Relaxed structures: MgZnSi2O6

In MgZnSi2O6, one Si atom in 8 (site 1 of 2) was replaced by Ge, In or Sb. All runs used one cell of 40 atoms, in which the atoms and the lattice relaxed.

Ge substituting for Si (site 1 of 2) in MgZnSi2O6 (R3), 1 in 8, relaxed in LDA (VASP):
{"group": "R3", "cell": {"a": 9.492, "c": 13.556}, "sites": [["Ge", "3a", 0, 0, 0.1543], ["Mg", "3a", 0, 0, 0.3587], ["Mg", "9b", 0.0035, 0.5004, 0.359], ["O", "9b", 0.0057, 0.6931, 0.5747], ["O", "9b", 0.0067, 0.1919, 0.5758], ["O", "9b", 0.0213, 0.3501, 0.0963], ["O", "9b", 0.0234, 0.1679, 0.2436], ["O", "9b", 0.0252, 0.8417, 0.0913], ["O", "9b", 0.1525, 0.6706, 0.0961], ["O", "9b", 0.161, 0.1444, 0.7621], ["O", "9b", 0.1723, 0.0266, 0.9088], ["Si", "3a", 0, 0, 0.8411], ["Si", "9b", 0.1664, 0.833, 0.4915], ["Si", "9b", 0.1687, 0.338, 0.1742], ["Zn", "3a", 0, 0, 0.6321], ["Zn", "9b", 0.0011, 0.5016, 0.6312]]}

In substituting for Si (site 1 of 2) in MgZnSi2O6 (R3), 1 in 8, spin-polarized, relaxed in LDA (VASP):
{"group": "R3", "cell": {"a": 9.596, "c": 13.578}, "sites": [["In", "3a", 0, 0, 0.1411], ["Mg", "3a", 0, 0, 0.3532], ["Mg", "9b", 0.0086, 0.5027, 0.3598], ["O", "9b", 0.0005, 0.8262, 0.4326], ["O", "9b", 0.0059, 0.6944, 0.5739], ["O", "9b", 0.0086, 0.1909, 0.5776], ["O", "9b", 0.0191, 0.3508, 0.0993], ["O", "9b", 0.0291, 0.18, 0.2466], ["O", "9b", 0.0351, 0.8235, 0.084], ["O", "9b", 0.1606, 0.1427, 0.7634], ["O", "9b", 0.1721, 0.0282, 0.9107], ["Si", "3a", 0, 0, 0.8426], ["Si", "9b", 0.1661, 0.8325, 0.4927], ["Si", "9b", 0.1711, 0.3444, 0.1747], ["Zn", "3a", 0, 0, 0.6328], ["Zn", "9b", 0.0006, 0.5016, 0.6282]]}

Sb substituting for Si (site 1 of 2) in MgZnSi2O6 (R3), 1 in 8, spin-polarized, relaxed in LDA (VASP):
{"group": "R3", "cell": {"a": 9.62, "c": 13.574}, "sites": [["Mg", "3a", 0, 0, 0.357], ["Mg", "9b", 0.0124, 0.5035, 0.3596], ["O", "9b", 0.0029, 0.8282, 0.4336], ["O", "9b", 0.0066, 0.1916, 0.5787], ["O", "9b", 0.0073, 0.696, 0.575], ["O", "9b", 0.0218, 0.3506, 0.0987], ["O", "9b", 0.029, 0.175, 0.2433], ["O", "9b", 0.0309, 0.817, 0.0855], ["O", "9b", 0.161, 0.1411, 0.7637], ["O", "9b", 0.1721, 0.0266, 0.9108], ["Sb", "3a", 0, 0, 0.1393], ["Si", "3a", 0, 0, 0.8426], ["Si", "9b", 0.0002, 0.4993, 0.1594], ["Si", "9b", 0.1727, 0.8246, 0.1744], ["Zn", "3a", 0, 0, 0.6305], ["Zn", "9b", 0.165, 0.8312, 0.9609]]}
